Relaxed structures: Ta3W3Al2

In Ta3W3Al2, a fraction x of the Ta atoms was replaced by Nb. Every composition used one cell of 8 atoms with 3 of these sites, and the atoms and the lattice relaxed.

Ta3W3Al2 (R32), relaxed in r2SCAN (VASP):
{"group": "R32", "cell": {"a": 7.191, "c": 8.759}, "sites": [["Al", "6c", 0, 0, 0.2488], ["Ta", "9e", 0, 0.7459, 0.5], ["W", "9d", 0, 0.2514, 0]]}

Ta2NbW3Al2 (C2), relaxed in PBEsol (VASP) (doubtful: the result may have an error that comes from the set-up or the analysis):
{"group": "C2", "cell": {"a": 7.141, "b": 7.164, "c": 5.03, "beta": 90.23}, "sites": [["Al", "4c", 0.2487, 0.9999, 0.2498], ["Nb", "2b", 0, 0.7526, 0.5], ["Ta", "4c", 0.1267, 0.3731, 0.2462], ["W", "2a", 0, 0.7505, 0], ["W", "4c", 0.125, 0.1255, 0.7503]]}

Nb3W3Al2 (R32), relaxed in r2SCAN (VASP):
{"group": "R32", "cell": {"a": 7.187, "c": 8.757}, "sites": [["Al", "6c", 0, 0, 0.249], ["Nb", "9e", 0, 0.7465, 0.5], ["W", "9d", 0, 0.2488, 0]]}
